Relaxed structures: GeSi3

In strained GeSi3, one Si atom in 21 (next to 3 Ge and 1 Si) was replaced by B, P or Sb. All runs used one cell of 28 atoms, in which the atoms and the lattice normal to the strained plane relaxed.

GeSi3 (R3m), under +4.5% of biaxial strain in the (0001) plane ({111} on the underlying cubic axes), relaxed in PBE (GPAW):
{"group": "R3m", "cell": {"a": 4.096, "c": 18.886}, "sites": [["Ge", "3a", 0, 0, 0.7486], ["Si", "3a", 0, 0, 0.249], ["Si", "3a", 0, 0, 0.3745], ["Si", "3a", 0, 0, 0.8779]]}

B substituting for Si (next to 3 Ge and 1 Si) in GeSi3 (R3m), under +4.5% of biaxial strain in the (0001) plane ({111} on the underlying cubic axes), 1 in 21, relaxed in PBE (GPAW):
{"group": "R3", "cell": {"a": 10.837, "c": 18.579}, "sites": [["B", "3a", 0, 0, 0.4836], ["Ge", "3a", 0, 0, 0.1095], ["Ge", "9b", 0.0502, 0.8124, 0.7753], ["Ge", "9b", 0.1631, 0.4547, 0.1132], ["Si", "3a", 0, 0, 0.5954], ["Si", "3a", 0, 0, 0.9787], ["Si", "9b", 0.0468, 0.8087, 0.275], ["Si", "9b", 0.0468, 0.8123, 0.6435], ["Si", "9b", 0.0527, 0.8085, 0.1474], ["Si", "9b", 0.1405, 0.4219, 0.4822], ["Si", "9b", 0.1416, 0.4276, 0.61], ["Si", "9b", 0.1443, 0.4314, 0.981]]}

P substituting for Si (next to 3 Ge and 1 Si) in GeSi3 (R3m), under +4.5% of biaxial strain in the (0001) plane ({111} on the underlying cubic axes), 1 in 21, relaxed in PBE (GPAW):
{"group": "R3", "cell": {"a": 10.837, "c": 18.724}, "sites": [["Ge", "3a", 0, 0, 0.1087], ["Ge", "9b", 0.0481, 0.8113, 0.7748], ["Ge", "9b", 0.1404, 0.4256, 0.109], ["P", "3a", 0, 0, 0.4818], ["Si", "3a", 0, 0, 0.6065], ["Si", "3a", 0, 0, 0.9793], ["Si", "9b", 0.0454, 0.8077, 0.1491], ["Si", "9b", 0.0468, 0.8087, 0.2751], ["Si", "9b", 0.0478, 0.8095, 0.6445], ["Si", "9b", 0.1425, 0.429, 0.6098], ["Si", "9b", 0.1438, 0.4305, 0.9786], ["Si", "9b", 0.1444, 0.4295, 0.4836]]}

Sb substituting for Si (next to 3 Ge and 1 Si) in GeSi3 (R3m), under +4.5% of biaxial strain in the (0001) plane ({111} on the underlying cubic axes), 1 in 21, relaxed in PBE (GPAW):
{"group": "R3", "cell": {"a": 10.837, "c": 18.943}, "sites": [["Ge", "3a", 0, 0, 0.1084], ["Ge", "9b", 0.0458, 0.8077, 0.7753], ["Ge", "9b", 0.1259, 0.4065, 0.1054], ["Sb", "3a", 0, 0, 0.4803], ["Si", "3a", 0, 0, 0.6171], ["Si", "3a", 0, 0, 0.9791], ["Si", "9b", 0.0431, 0.8095, 0.1506], ["Si", "9b", 0.0483, 0.81, 0.2758], ["Si", "9b", 0.0484, 0.8079, 0.6466], ["Si", "9b", 0.1418, 0.4265, 0.9773], ["Si", "9b", 0.1439, 0.4294, 0.6078], ["Si", "9b", 0.145, 0.4336, 0.4828]]}
